Relaxed structures: ThAu2

In ThAu2, a fraction x of the Au atoms was replaced by Co. Every composition used one cell of 6 atoms with 4 of these sites, and the atoms and the lattice relaxed.

Th2CoAu3 (P-6m2), spin-polarized, unstable to distortion according to a learned potential, relaxed in PBEsol:
{"group": "P-6m2", "cell": {"a": 4.594, "c": 6.964}, "sites": [["Au", "1b", 0, 0, 0.5], ["Au", "1c", "1/3", "2/3", 0], ["Au", "1d", "1/3", "2/3", 0.5], ["Co", "1a", 0, 0, 0], ["Th", "2i", "2/3", "1/3", 0.2444]]}

ThCoAu (P63/mmc), spin-polarized, unstable to distortion according to a learned potential, relaxed in PBEsol:
{"group": "P6_3/mmc", "cell": {"a": 4.317, "c": 7.567}, "sites": [["Au", "2d", "1/3", "2/3", 0.75], ["Co", "2c", "1/3", "2/3", 0.25], ["Th", "2a", 0, 0, 0]]}

Th2Co3Au (P-6m2), spin-polarized, unstable to distortion according to a learned potential, relaxed in PBEsol:
{"group": "P-6m2", "cell": {"a": 4.098, "c": 7.813}, "sites": [["Au", "1f", "2/3", "1/3", 0.5], ["Co", "1c", "1/3", "2/3", 0], ["Co", "1d", "1/3", "2/3", 0.5], ["Co", "1e", "2/3", "1/3", 0], ["Th", "2g", 0, 0, 0.2333]]}
